Relaxed structures: Al3NP2

Biaxial strain was applied to Al3NP2 in the (0001) plane. Positive strain is tensile. Indices refer to the conventional cell of the ordered crystal (P3m1). The atoms and the rest of the lattice relaxed, so that the only stress is the imposed one.

Al3NP2 (P3m1), relaxed in PBE (VASP):
{"group": "P3m1", "cell": {"a": 3.634, "c": 9.012}, "sites": [["Al", "1a", 0, 0, 0.0359], ["Al", "1b", "1/3", "2/3", 0.3035], ["Al", "1c", "2/3", "1/3", 0.6681], ["N", "1a", 0, 0, 0.2472], ["P", "1b", "1/3", "2/3", 0.565], ["P", "1c", "2/3", "1/3", 0.9302]]}

Al3NP2 (P3m1), -3% biaxial strain in the (0001) plane, relaxed in PBE (VASP):
{"group": "P3m1", "cell": {"a": 3.526, "c": 9.147}, "sites": [["Al", "1a", 0, 0, 0.0386], ["Al", "1b", "1/3", "2/3", 0.3042], ["Al", "1c", "2/3", "1/3", 0.6706], ["N", "1a", 0, 0, 0.2471], ["P", "1b", "1/3", "2/3", 0.5616], ["P", "1c", "2/3", "1/3", 0.9278]]}

Al3NP2 (P3m1), -3% biaxial strain in the (0001) plane, relaxed in LDA (GPAW):
{"group": "P3m1", "cell": {"a": 3.473, "c": 9.068}, "sites": [["Al", "1a", 0, 0, 0.0395], ["Al", "1b", "1/3", "2/3", 0.3039], ["Al", "1c", "2/3", "1/3", 0.6711], ["N", "1a", 0, 0, 0.2476], ["P", "1b", "1/3", "2/3", 0.5605], ["P", "1c", "2/3", "1/3", 0.9275]]}

Al3NP2 (P3m1), -1.5% biaxial strain in the (0001) plane, relaxed in PBE (VASP):
{"group": "P3m1", "cell": {"a": 3.58, "c": 9.081}, "sites": [["Al", "1a", 0, 0, 0.0373], ["Al", "1b", "1/3", "2/3", 0.3038], ["Al", "1c", "2/3", "1/3", 0.6694], ["N", "1a", 0, 0, 0.2472], ["P", "1b", "1/3", "2/3", 0.5633], ["P", "1c", "2/3", "1/3", 0.929]]}

Al3NP2 (P3m1), -1.5% biaxial strain in the (0001) plane, relaxed in LDA (GPAW):
{"group": "P3m1", "cell": {"a": 3.527, "c": 8.998}, "sites": [["Al", "1a", 0, 0, 0.0382], ["Al", "1b", "1/3", "2/3", 0.3034], ["Al", "1c", "2/3", "1/3", 0.6698], ["N", "1a", 0, 0, 0.2478], ["P", "1b", "1/3", "2/3", 0.5622], ["P", "1c", "2/3", "1/3", 0.9287]]}

Al3NP2 (P3m1), -1.5% biaxial strain in the (0001) plane, relaxed in r2SCAN (VASP):
{"group": "P3m1", "cell": {"a": 3.556, "c": 9.02}, "sites": [["Al", "1a", 0, 0, 0.0371], ["Al", "1b", "1/3", "2/3", 0.3042], ["Al", "1c", "2/3", "1/3", 0.6694], ["N", "1a", 0, 0, 0.2468], ["P", "1b", "1/3", "2/3", 0.5634], ["P", "1c", "2/3", "1/3", 0.9291]]}

Al3NP2 (P3m1), +1.5% biaxial strain in the (0001) plane, relaxed in PBE (VASP):
{"group": "P3m1", "cell": {"a": 3.689, "c": 8.949}, "sites": [["Al", "1a", 0, 0, 0.0347], ["Al", "1b", "1/3", "2/3", 0.3031], ["Al", "1c", "2/3", "1/3", 0.667], ["N", "1a", 0, 0, 0.2472], ["P", "1b", "1/3", "2/3", 0.5667], ["P", "1c", "2/3", "1/3", 0.9313]]}

Al3NP2 (P3m1), +1.5% biaxial strain in the (0001) plane, relaxed in LDA (GPAW):
{"group": "P3m1", "cell": {"a": 3.634, "c": 8.857}, "sites": [["Al", "1a", 0, 0, 0.0354], ["Al", "1b", "1/3", "2/3", 0.3026], ["Al", "1c", "2/3", "1/3", 0.6672], ["N", "1a", 0, 0, 0.2479], ["P", "1b", "1/3", "2/3", 0.5657], ["P", "1c", "2/3", "1/3", 0.9311]]}

Al3NP2 (P3m1), +1.5% biaxial strain in the (0001) plane, relaxed in r2SCAN (VASP):
{"group": "P3m1", "cell": {"a": 3.664, "c": 8.896}, "sites": [["Al", "1a", 0, 0, 0.0347], ["Al", "1b", "1/3", "2/3", 0.3034], ["Al", "1c", "2/3", "1/3", 0.667], ["N", "1a", 0, 0, 0.2469], ["P", "1b", "1/3", "2/3", 0.5666], ["P", "1c", "2/3", "1/3", 0.9313]]}

Al3NP2 (P3m1), +3% biaxial strain in the (0001) plane, relaxed in PBE (VASP):
{"group": "P3m1", "cell": {"a": 3.744, "c": 8.887}, "sites": [["Al", "1a", 0, 0, 0.0335], ["Al", "1b", "1/3", "2/3", 0.3028], ["Al", "1c", "2/3", "1/3", 0.6658], ["N", "1a", 0, 0, 0.2472], ["P", "1b", "1/3", "2/3", 0.5683], ["P", "1c", "2/3", "1/3", 0.9324]]}

Al3NP2 (P3m1), +3% biaxial strain in the (0001) plane, relaxed in LDA (GPAW):
{"group": "P3m1", "cell": {"a": 3.688, "c": 8.791}, "sites": [["Al", "1a", 0, 0, 0.0341], ["Al", "1b", "1/3", "2/3", 0.3022], ["Al", "1c", "2/3", "1/3", 0.6659], ["N", "1a", 0, 0, 0.248], ["P", "1b", "1/3", "2/3", 0.5674], ["P", "1c", "2/3", "1/3", 0.9323]]}

Al3NP2 (P3m1), +3% biaxial strain in the (0001) plane, relaxed in r2SCAN (VASP):
{"group": "P3m1", "cell": {"a": 3.718, "c": 8.836}, "sites": [["Al", "1a", 0, 0, 0.0336], ["Al", "1b", "1/3", "2/3", 0.3031], ["Al", "1c", "2/3", "1/3", 0.6658], ["N", "1a", 0, 0, 0.2469], ["P", "1b", "1/3", "2/3", 0.5682], ["P", "1c", "2/3", "1/3", 0.9324]]}

Al3NP2 (P3m1), +3% biaxial strain in the (0001) plane, other dimensions held, relaxed in PBE (VASP):
{"group": "P3m1", "cell": {"a": 3.744, "c": 9.012}, "sites": [["Al", "1a", 0, 0, 0.034], ["Al", "1b", "1/3", "2/3", 0.3035], ["Al", "1c", "2/3", "1/3", 0.6666], ["N", "1a", 0, 0, 0.2461], ["P", "1b", "1/3", "2/3", 0.5678], ["P", "1c", "2/3", "1/3", 0.932]]}

Al3NP2 (P3m1), +3% biaxial strain in the (0001) plane, other dimensions held, relaxed in LDA (GPAW):
{"group": "P3m1", "cell": {"a": 3.688, "c": 8.925}, "sites": [["Al", "1a", 0, 0, 0.0347], ["Al", "1b", "1/3", "2/3", 0.303], ["Al", "1c", "2/3", "1/3", 0.6669], ["N", "1a", 0, 0, 0.2467], ["P", "1b", "1/3", "2/3", 0.5669], ["P", "1c", "2/3", "1/3", 0.9318]]}

Al3NP2 (P3m1), +3% biaxial strain in the (0001) plane, other dimensions held, relaxed in r2SCAN (VASP):
{"group": "P3m1", "cell": {"a": 3.718, "c": 8.957}, "sites": [["Al", "1a", 0, 0, 0.0341], ["Al", "1b", "1/3", "2/3", 0.3037], ["Al", "1c", "2/3", "1/3", 0.6666], ["N", "1a", 0, 0, 0.2459], ["P", "1b", "1/3", "2/3", 0.5677], ["P", "1c", "2/3", "1/3", 0.932]]}
